Relaxed structures: Sc2PtPd

The outermost plane of Pd on both faces of a (110) film of Sc2PtPd was replaced by Li, Ni or Ru. The film has 16 atoms in its cell. They relaxed, at the in-plane lattice that an earlier step gave it.

A (110) film of Sc2PtPd, about 9 Å thick, relaxed in PBEsol:
16
Lattice="4.6116 0 0 0 6.5218 0 0 0 19.9174" pbc="T T F"
Sc 0 1.61 6.472
Sc 0 4.911 6.472
Pd 2.306 3.261 6.725
Pt 2.306 0 6.758
Pt 0 3.261 8.742
Pd 0 0 8.773
Sc 2.306 1.633 8.836
Sc 2.306 4.888 8.836
Sc 0 1.627 11.082
Pd 2.306 3.261 11.144
Sc 0 4.894 11.082
Pt 2.306 0 11.176
Pd 0 0 13.192
Pt 0 3.261 13.159
Sc 2.306 1.651 13.445
Sc 2.306 4.871 13.445

A (110) film of Sc2PtPd, about 9 Å thick, relaxed in r2SCAN:
16
Lattice="4.6116 0 0 0 6.5218 0 0 0 19.9174" pbc="T T F"
Sc 0 1.612 6.416
Sc 0 4.91 6.416
Pt 2.306 0 6.712
Pd 2.306 3.261 6.669
Pt 0 3.261 8.732
Pd 0 0 8.764
Sc 2.306 1.634 8.812
Sc 2.306 4.887 8.812
Sc 0 1.627 11.105
Sc 0 4.895 11.105
Pt 2.306 0 11.185
Pd 2.306 3.261 11.153
Pd 0 0 13.248
Pt 0 3.261 13.206
Sc 2.306 1.649 13.501
Sc 2.306 4.872 13.501

A (110) film of Sc2PtPd, about 9 Å thick, with Li for the outermost Pd, relaxed in PBEsol:
16
Lattice="4.6116 0 0 0 6.5218 0 0 0 19.9729" pbc="T T F"
Li 2.306 3.261 6.39
Sc 0 1.51 6.56
Sc 0 5.011 6.56
Pt 2.306 0 6.774
Pt 0 3.261 8.638
Pd 0 0 8.892
Sc 2.306 1.626 8.87
Sc 2.306 4.895 8.87
Sc 0 1.634 11.103
Pd 2.306 3.261 11.081
Sc 0 4.887 11.103
Pt 2.306 0 11.335
Pt 0 3.261 13.199
Sc 2.306 1.75 13.412
Sc 2.306 4.771 13.412
Li 0 0 13.583

A (110) film of Sc2PtPd, about 9 Å thick, with Li for the outermost Pd, relaxed in r2SCAN:
16
Lattice="4.6116 0 0 0 6.5218 0 0 0 19.9729" pbc="T T F"
Li 2.306 3.261 6.252
Sc 0 1.52 6.513
Sc 0 5.001 6.513
Pt 2.306 0 6.728
Pt 0 3.261 8.631
Sc 2.306 1.633 8.841
Sc 2.306 4.889 8.841
Pd 0 0 8.882
Sc 0 1.628 11.132
Pd 2.306 3.261 11.091
Sc 0 4.894 11.132
Pt 2.306 0 11.341
Pt 0 3.261 13.245
Sc 2.306 1.74 13.46
Sc 2.306 4.781 13.46
Li 0 0 13.721

A (110) film of Sc2PtPd, about 9 Å thick, with Ni for the outermost Pd, relaxed in PBEsol:
16
Lattice="4.6116 0 0 0 6.5218 0 0 0 19.9729" pbc="T T F"
Sc 0 1.639 6.538
Sc 0 4.883 6.538
Pt 2.306 0 6.789
Ni 2.306 3.261 6.913
Pd 0 0 8.821
Pt 0 3.261 8.753
Sc 2.306 1.644 8.851
Sc 2.306 4.877 8.851
Sc 0 1.616 11.122
Sc 0 4.905 11.122
Pt 2.306 0 11.22
Pd 2.306 3.261 11.152
Ni 0 0 13.06
Pt 0 3.261 13.184
Sc 2.306 1.622 13.435
Sc 2.306 4.9 13.435

A (110) film of Sc2PtPd, about 9 Å thick, with Ni for the outermost Pd, relaxed in r2SCAN:
16
Lattice="4.6116 0 0 0 6.5218 0 0 0 19.9729" pbc="T T F"
Sc 0 1.646 6.48
Sc 0 4.876 6.48
Pt 2.306 0 6.741
Ni 2.306 3.261 6.859
Pt 0 3.261 8.736
Pd 0 0 8.818
Sc 2.306 1.645 8.826
Sc 2.306 4.877 8.826
Sc 0 1.616 11.146
Sc 0 4.906 11.146
Pt 2.306 0 11.237
Pd 2.306 3.261 11.155
Ni 0 0 13.114
Pt 0 3.261 13.231
Sc 2.306 1.615 13.493
Sc 2.306 4.907 13.493

A (110) film of Sc2PtPd, about 9 Å thick, with Ru for the outermost Pd, relaxed in PBEsol:
16
Lattice="4.6116 0 0 0 6.5218 0 0 0 19.9729" pbc="T T F"
Sc 0 1.681 6.507
Sc 0 4.841 6.507
Pt 2.306 0 6.746
Ru 2.306 3.261 6.793
Pd 0 0 8.799
Sc 2.306 1.664 8.826
Pt 0 3.261 8.82
Sc 2.306 4.858 8.826
Sc 0 1.597 11.147
Sc 0 4.925 11.147
Pt 2.306 0 11.153
Pd 2.306 3.261 11.174
Ru 0 0 13.18
Pt 0 3.261 13.227
Sc 2.306 1.58 13.466
Sc 2.306 4.942 13.466

A (110) film of Sc2PtPd, about 9 Å thick, with Ru for the outermost Pd, relaxed in r2SCAN:
16
Lattice="4.6116 0 0 0 6.5218 0 0 0 19.9729" pbc="T T F"
Sc 0 1.681 6.453
Sc 0 4.841 6.453
Pt 2.306 0 6.7
Ru 2.306 3.261 6.739
Pd 0 0 8.795
Sc 2.306 1.663 8.805
Pt 0 3.261 8.809
Sc 2.306 4.859 8.805
Pt 2.306 0 11.164
Sc 0 1.598 11.168
Pd 2.306 3.261 11.178
Sc 0 4.924 11.168
Ru 0 0 13.234
Pt 0 3.261 13.273
Sc 2.306 1.58 13.52
Sc 2.306 4.942 13.52
